Tetragonal RbNaCa2AsSb from first principles

This crystal was modelled from Cs2Ca2AsSb (P4mm) by replacing 50% of the Cs by Rb in an ordered pattern, then replacing Cs by Na.

Structure relaxed by r2SCAN in our DFT code. Also run on that structure: the hybrid HISS+SOC (our DFT code). Relaxed separately: PBEsol (our DFT code) and the machine-learned potential PET-OMAD-S.

Computing times, on virtual CPUs of a shared AMD EPYC server
Method | k-points | One run
r2SCAN (our DFT code) | 5×5×3 | 24 s on 1 CPU
PBEsol (our DFT code) | 5×5×3 | 19 s on 1 CPU
MGGAC (VASP) | 5×5×3 | not given
HSE06 (VASP) | 3×3×2 | not given
HISS+SOC (our DFT code) | 3×3×2 | 1.9 min on 2 CPUs
G0W0@LDA (ABINIT) | 2×2×2 | not given
QSGW (VASP) | 2×2×1 | not given
PET-OMAD-S | n/a | under 1 s on 1 CPU
One run is the wall time to compute the 6-atom cell from scratch, at fixed geometry with those k-points, plus any analysis of its bands, orbitals and charges, which differs between methods.

A machine-learned potential finds that this structure, once disturbed, distorts and gains at least 29 meV per atom. HISS is a doubly range-separated hybrid on PBE, with exact exchange only at middle range.

The crystal is tetragonal (P4mm). Its primitive cell in POSCAR format:
RbNaCa2AsSb
1.0
5.2613 0 0
0 5.2613 0
0 0 7.7328
Ca As Sb Na Rb
2 1 1 1 1
Direct
0.5 0 0.6489
0 0.5 0.6489
0.5 0.5 0.8183
0 0 0.4242
0 0 0.0218
0.5 0.5 0.2571

At 0 K, r2SCAN finds it unstable, with imaginary vibration at the zone centre (down to 31i cm⁻¹).

Property | Method and value
Band gap (eV) | r2SCAN gives 1.33, PBEsol gives 0.94, HISS+SOC gives 1.61
Formation energy (eV/atom) | r2SCAN gives −0.939, PBEsol gives −0.757, PET-OMAD-S gives −0.758
Volume per atom (Å³) | r2SCAN gives 35.67, PBEsol gives 34.60, PET-OMAD-S gives 34.54
Harmonic-mean electron mass (m_e) | r2SCAN gives 0.552
Harmonic-mean hole mass (m_e) | r2SCAN gives 1.15, PBEsol gives 0.93
Long-wavelength refractive index | r2SCAN gives 2.44

In r2SCAN the gap is direct; the valence edge is mainly As p; the conduction edge is mainly Na s and Ca d. QSGW tends to overestimate gaps. The self-consistent QSGW in the program VASP gives a band gap of 2.22 eV.